Relaxed structures: Ag5Cu2Al7

The amount of Si in Ag5Cu2Al7 was varied, by putting it in place of one Al atom (site 1 of 4) in cells of 56 and 14 atoms. In each cell the atoms and the lattice relaxed.

Ag5Cu2Al7 (P-6m2), relaxed in PBEsol (our DFT code):
{"group": "P-6m2", "cell": {"a": 2.883, "c": 29.94}, "sites": [["Ag", "1e", "2/3", "1/3", 0], ["Ag", "2i", "2/3", "1/3", 0.1477], ["Ag", "2i", "2/3", "1/3", 0.2961], ["Al", "1b", 0, 0, 0.5], ["Al", "2g", 0, 0, 0.0738], ["Al", "2g", 0, 0, 0.2218], ["Al", "2g", 0, 0, 0.3703], ["Cu", "2i", "2/3", "1/3", 0.435]]}

Ag5Cu2Al7 (P-6m2), relaxed in optPBE-vdW (VASP):
{"group": "P-6m2", "cell": {"a": 2.933, "c": 30.552}, "sites": [["Ag", "1e", "2/3", "1/3", 0], ["Ag", "2i", "2/3", "1/3", 0.1478], ["Ag", "2i", "2/3", "1/3", 0.2966], ["Al", "1b", 0, 0, 0.5], ["Al", "2g", 0, 0, 0.0739], ["Al", "2g", 0, 0, 0.2221], ["Al", "2g", 0, 0, 0.3708], ["Cu", "2i", "2/3", "1/3", 0.4352]]}

Ag5Cu2Al7 (P-6m2), relaxed in HSE06 (our DFT code):
{"group": "P-6m2", "cell": {"a": 2.912, "c": 30.243}, "sites": [["Ag", "1e", "2/3", "1/3", 0], ["Ag", "2i", "2/3", "1/3", 0.148], ["Ag", "2i", "2/3", "1/3", 0.2964], ["Al", "1b", 0, 0, 0.5], ["Al", "2g", 0, 0, 0.074], ["Al", "2g", 0, 0, 0.2222], ["Al", "2g", 0, 0, 0.3705], ["Cu", "2i", "2/3", "1/3", 0.4351]]}

Si substituting for Al (site 1 of 4) in Ag5Cu2Al7 (P-6m2), 3.57% Si, relaxed in r2SCAN (our DFT code):
{"group": "P3m1", "cell": {"a": 5.772, "c": 30.188}, "sites": [["Ag", "1b", "1/3", "2/3", 0.0001], ["Ag", "1b", "1/3", "2/3", 0.1481], ["Ag", "1b", "1/3", "2/3", 0.2968], ["Ag", "1b", "1/3", "2/3", 0.7026], ["Ag", "1b", "1/3", "2/3", 0.8516], ["Ag", "3d", 0.3333, 0.1666, 0.852], ["Ag", "3d", 0.3333, 0.1666, 0.1481], ["Ag", "3d", 0.3333, 0.1667, 0.2969], ["Ag", "3d", 0.3334, 0.1667, 0.9999], ["Ag", "3d", 0.3336, 0.1668, 0.7034], ["Al", "1a", 0, 0, 0.074], ["Al", "1a", 0, 0, 0.2224], ["Al", "1a", 0, 0, 0.3713], ["Al", "1a", 0, 0, 0.4999], ["Al", "1a", 0, 0, 0.7779], ["Al", "1a", 0, 0, 0.9259], ["Al", "3d", 0, 0.5, 0.2224], ["Al", "3d", 0, 0.5, 0.5005], ["Al", "3d", 0.0003, 0.5002, 0.3711], ["Al", "3d", 0.001, 0.5005, 0.9259], ["Al", "3d", 0.5001, 0.0002, 0.074], ["Al", "3d", 0.5003, 0.0006, 0.7774], ["Al", "3d", 0.5004, 0.0007, 0.6289], ["Cu", "1b", "1/3", "2/3", 0.4357], ["Cu", "1b", "1/3", "2/3", 0.565], ["Cu", "3d", 0.332, 0.166, 0.5648], ["Cu", "3d", 0.3356, 0.1678, 0.4355], ["Si", "1a", 0, 0, 0.6259]]}

Si substituting for Al (site 1 of 4) in Ag5Cu2Al7 (P-6m2), 3.57% Si, relaxed in PBEsol (our DFT code):
{"group": "P3m1", "cell": {"a": 5.769, "c": 29.893}, "sites": [["Ag", "1b", "1/3", "2/3", 0.0001], ["Ag", "1b", "1/3", "2/3", 0.1478], ["Ag", "1b", "1/3", "2/3", 0.2964], ["Ag", "1b", "1/3", "2/3", 0.7032], ["Ag", "1b", "1/3", "2/3", 0.8517], ["Ag", "3d", 0.3332, 0.1666, 0.7037], ["Ag", "3d", 0.3333, 0.1666, 0.8522], ["Ag", "3d", 0.3333, 0.1667, 0.1479], ["Ag", "3d", 0.3334, 0.1667, 0.2965], ["Ag", "3d", 0.3334, 0.1667, 0.9998], ["Al", "1a", 0, 0, 0.0739], ["Al", "1a", 0, 0, 0.2221], ["Al", "1a", 0, 0, 0.371], ["Al", "1a", 0, 0, 0.4999], ["Al", "1a", 0, 0, 0.778], ["Al", "1a", 0, 0, 0.9259], ["Al", "3d", 0, 0.5, 0.2221], ["Al", "3d", 0.0004, 0.5002, 0.3707], ["Al", "3d", 0.0011, 0.5005, 0.926], ["Al", "3d", 0.5001, 0.0001, 0.5006], ["Al", "3d", 0.5001, 0.0002, 0.0739], ["Al", "3d", 0.5002, 0.0003, 0.6293], ["Al", "3d", 0.5004, 0.0007, 0.7777], ["Cu", "1b", "1/3", "2/3", 0.4355], ["Cu", "1b", "1/3", "2/3", 0.5653], ["Cu", "3d", 0.3305, 0.1652, 0.5652], ["Cu", "3d", 0.3365, 0.1683, 0.4353], ["Si", "1a", 0, 0, 0.6267]]}

Si substituting for Al (site 1 of 4) in Ag5Cu2Al7 (P-6m2), 3.57% Si, relaxed in optPBE-vdW (VASP):
{"group": "P3m1", "cell": {"a": 5.871, "c": 30.505}, "sites": [["Ag", "1b", "1/3", "2/3", 0.0003], ["Ag", "1b", "1/3", "2/3", 0.1479], ["Ag", "1b", "1/3", "2/3", 0.297], ["Ag", "1b", "1/3", "2/3", 0.7024], ["Ag", "1b", "1/3", "2/3", 0.8517], ["Ag", "3d", 0.3334, 0.1667, 0.8522], ["Ag", "3d", 0.3334, 0.1667, 0.1481], ["Ag", "3d", 0.3334, 0.1667, 0.297], ["Ag", "3d", 0.3334, 0.1667, 0.9999], ["Ag", "3d", 0.334, 0.167, 0.7037], ["Al", "1a", 0, 0, 0.074], ["Al", "1a", 0, 0, 0.2224], ["Al", "1a", 0, 0, 0.3713], ["Al", "1a", 0, 0, 0.5002], ["Al", "1a", 0, 0, 0.7779], ["Al", "1a", 0, 0, 0.9259], ["Al", "3d", 0.0002, 0.5001, 0.2224], ["Al", "3d", 0.0002, 0.5001, 0.3712], ["Al", "3d", 0.0008, 0.5004, 0.5002], ["Al", "3d", 0.0015, 0.5008, 0.926], ["Al", "3d", 0.5001, 0.0002, 0.7776], ["Al", "3d", 0.5002, 0.0003, 0.074], ["Al", "3d", 0.5003, 0.0006, 0.6289], ["Cu", "1b", "1/3", "2/3", 0.4355], ["Cu", "1b", "1/3", "2/3", 0.565], ["Cu", "3d", 0.3349, 0.1675, 0.4355], ["Cu", "3d", 0.3372, 0.1686, 0.5644], ["Si", "1a", 0, 0, 0.6252]]}

Si substituting for Al (site 1 of 4) in Ag5Cu2Al7 (P-6m2), 3.57% Si, relaxed in HSE06 (our DFT code):
{"group": "P3m1", "cell": {"a": 5.817, "c": 30.313}, "sites": [["Ag", "1b", "1/3", "2/3", 0.0003], ["Ag", "1b", "1/3", "2/3", 0.1477], ["Ag", "1b", "1/3", "2/3", 0.2963], ["Ag", "1b", "1/3", "2/3", 0.7034], ["Ag", "1b", "1/3", "2/3", 0.8516], ["Ag", "3d", 0.3333, 0.1666, 0.8524], ["Ag", "3d", 0.3333, 0.1667, 0.1479], ["Ag", "3d", 0.3334, 0.1667, 0.9998], ["Ag", "3d", 0.3334, 0.1667, 0.2963], ["Ag", "3d", 0.3336, 0.1668, 0.7037], ["Al", "1a", 0, 0, 0.0739], ["Al", "1a", 0, 0, 0.222], ["Al", "1a", 0, 0, 0.3706], ["Al", "1a", 0, 0, 0.5001], ["Al", "1a", 0, 0, 0.7783], ["Al", "1a", 0, 0, 0.926], ["Al", "3d", 0.0001, 0.5001, 0.222], ["Al", "3d", 0.0002, 0.5001, 0.5006], ["Al", "3d", 0.0005, 0.5003, 0.3704], ["Al", "3d", 0.0016, 0.5008, 0.9261], ["Al", "3d", 0.5001, 0.0001, 0.6295], ["Al", "3d", 0.5001, 0.0002, 0.0738], ["Al", "3d", 0.5006, 0.0011, 0.7778], ["Cu", "1b", "1/3", "2/3", 0.4355], ["Cu", "1b", "1/3", "2/3", 0.5654], ["Cu", "3d", 0.3326, 0.1663, 0.5652], ["Cu", "3d", 0.3362, 0.1681, 0.4352], ["Si", "1a", 0, 0, 0.6268]]}

Si substituting for Al (site 1 of 4) in Ag5Cu2Al7 (P-6m2), 14.3% Si, relaxed in r2SCAN (our DFT code) (doubtful: the cells may differ in a second way, such as a distortion that only some of them made, so their differences needn't come from the stated change):
14
Lattice="2.8808 0 0 -1.4404 2.5038 -0.0712 0 -0.8474 30.1043" pbc="T T T"
Al 1.426 2.276 2.155
Ag 1.426 0.659 4.444
Al -0.014 -0.11 6.711
Ag 1.426 0.779 8.935
Al -0.014 0.005 11.196
Cu 1.426 0.891 13.118
Al -0.014 0.107 15.102
Cu 1.426 0.996 17.036
Si -0.014 0.214 18.9
Ag 1.426 -0.53 21.18
Al 1.426 1.201 23.332
Ag 1.426 -0.407 25.61
Al 1.426 1.315 27.787
Ag 1.426 -0.297 30.066

Si substituting for Al (site 1 of 4) in Ag5Cu2Al7 (P-6m2), 14.3% Si, relaxed in PBEsol (our DFT code) (doubtful: the cells may differ in a second way, such as a distortion that only some of them made, so their differences needn't come from the stated change):
14
Lattice="2.8808 0 0 -1.4404 2.5034 -0.0717 0 -0.8638 29.7621" pbc="T T T"
Al 1.426 2.277 2.124
Ag 1.426 0.658 4.386
Al -0.014 -0.115 6.627
Ag 1.426 0.774 8.825
Al -0.014 -0.003 11.061
Cu 1.426 0.883 12.965
Al -0.014 0.098 14.935
Cu 1.426 0.987 16.852
Si -0.014 0.206 18.709
Ag 1.426 -0.543 20.945
Al 1.426 1.186 23.068
Ag 1.426 -0.422 25.318
Al 1.426 1.302 27.468
Ag 1.426 -0.312 29.719

Si substituting for Al (site 1 of 4) in Ag5Cu2Al7 (P-6m2), 14.3% Si, relaxed in optPBE-vdW (VASP) (doubtful: the cells may differ in a second way, such as a distortion that only some of them made, so their differences needn't come from the stated change):
14
Lattice="2.9442 0 0 -1.4721 2.5534 -0.0737 0 -0.889 30.2946" pbc="T T T"
Al 1.458 2.314 2.167
Ag 1.458 0.668 4.471
Al -0.014 -0.12 6.755
Ag 1.458 0.793 8.999
Al -0.014 0.002 11.273
Cu 1.458 0.908 13.199
Al -0.014 0.108 15.187
Cu 1.458 1.011 17.113
Si -0.014 0.215 19.015
Ag 1.458 -0.565 21.335
Al 1.458 1.194 23.486
Ag 1.458 -0.448 25.772
Al 1.458 1.31 27.963
Ag 1.458 -0.335 30.254

Si substituting for Al (site 1 of 4) in Ag5Cu2Al7 (P-6m2), 14.3% Si, relaxed in HSE06 (our DFT code) (doubtful: the cells may differ in a second way, such as a distortion that only some of them made, so their differences needn't come from the stated change):
14
Lattice="2.9184 0 0 -1.4592 2.5109 -0.0691 0 -0.8226 30.1753" pbc="T T T"
Al 1.445 2.284 2.161
Ag 1.445 0.674 4.444
Al -0.014 -0.101 6.708
Ag 1.445 0.804 8.932
Al -0.014 0.028 11.198
Cu 1.445 0.918 13.122
Al -0.014 0.137 15.116
Cu 1.445 1.026 17.064
Si -0.014 0.238 18.973
Ag 1.445 -0.537 21.265
Al 1.445 1.204 23.417
Ag 1.445 -0.407 25.698
Al 1.445 1.335 27.875
Ag 1.445 -0.278 30.147
